Crystal record: ZrPt4Pd (Cmcm)

The starting structure is a calculated one from the Alexandria database (agm003750933).

We optimised the atoms and lattice with plane-wave r2SCAN in our DFT code, keeping the symmetry. We then ran the hybrid HSE06 (our DFT code) on the result. For comparison we relaxed it with PBEsol (our DFT code) and the machine-learned potential PET-OMAD-S.

Computing times, on virtual CPUs of a shared Intel Xeon server
Method | k-points | One run
r2SCAN (our DFT code) | 9×9×4 | 2.7 min on 2 CPUs
r2SCAN (VASP) | 9×9×4 | not given
PBEsol (our DFT code) | 9×9×4 | 2.8 min on 2 CPUs
TASK (VASP) | 9×9×4 | not given
r2SCAN+SOC (our DFT code) | 9×9×4 | 3.5 min on 6 CPUs
HSE06 (our DFT code) | 9×9×4 | 1.9 min on 16 CPUs
PET-OMAD-S | n/a | under 1 s on 1 CPU
One run is the wall time to compute the 12-atom cell from scratch, at fixed geometry with those k-points, plus any analysis of its bands, orbitals and charges, which differs between methods.

HSE06 tends to make a metal's bands too wide and its moments too large, so a GGA is often nearer to measurement. The density of states is a broadened average over interpolated bands, and can be 20% or more from the value at the Fermi level itself.

Formation energy (eV/atom): r2SCAN gives −0.760, PBEsol gives −0.716, PET-OMAD-S gives −0.707
Volume per atom (Å³): r2SCAN gives 15.91, PBEsol gives 15.59, PET-OMAD-S gives 15.56
Bulk modulus (GPa): PBEsol gives 245, PET-OMAD-S gives 222
Density of states within 0.4 eV of E_F (states/eV per atom): r2SCAN gives 0.58, HSE06 gives 0.44, PBEsol gives 0.64
Shear modulus (GPa): PBEsol gives 96, PET-OMAD-S gives 86
Debye temperature from elasticity (K): PBEsol gives 314, PET-OMAD-S gives 298

It has no band gap in r2SCAN, and the states at the Fermi level are mainly Pt d. It has none in HSE06 either. The force field EAM disagrees on the shear modulus, giving 21 GPa.

At 0 K, PBEsol finds no imaginary vibration at the zone centre.

data_ZrPt4Pd
_symmetry_space_group_name_H-M 'Cmcm'
_symmetry_Int_Tables_number 63
_cell_length_a 3.951
_cell_length_b 11.965
_cell_length_c 8.076
_cell_angle_alpha 90
_cell_angle_beta 90
_cell_angle_gamma 90
loop_
_atom_site_label
_atom_site_fract_x
_atom_site_fract_y
_atom_site_fract_z
Zr1 0 0.1657 0.75
Pd1 0 0.1704 0.25
Pt1 0 0 0
Pt2 0 0.5026 0.25
Pt3 0 0.3346 0.0005